Relaxed structures: In4NPAs2

In In4NPAs2 at 2 GPa, every In atom was replaced by Al or Ga. Each began in the structure of In4NPAs2, and the atoms and the lattice relaxed at 2 GPa within its symmetry.

Al4NPAs2 (P-42m), at 2 GPa, relaxed in PBEsol (VASP):
{"group": "P-42m", "cell": {"a": 5.238, "c": 5.256}, "sites": [["Al", "4n", 0.2212, 0.2212, 0.7875], ["As", "2f", 0, 0.5, 0.5], ["N", "1a", 0, 0, 0], ["P", "1d", 0.5, 0.5, 0]]}

Ga4NPAs2 (P-42m), at 2 GPa, relaxed in PBEsol (VASP):
{"group": "P-42m", "cell": {"a": 5.268, "c": 5.293}, "sites": [["As", "2f", 0, 0.5, 0.5], ["Ga", "4n", 0.2265, 0.2265, 0.7822], ["N", "1a", 0, 0, 0], ["P", "1d", 0.5, 0.5, 0]]}
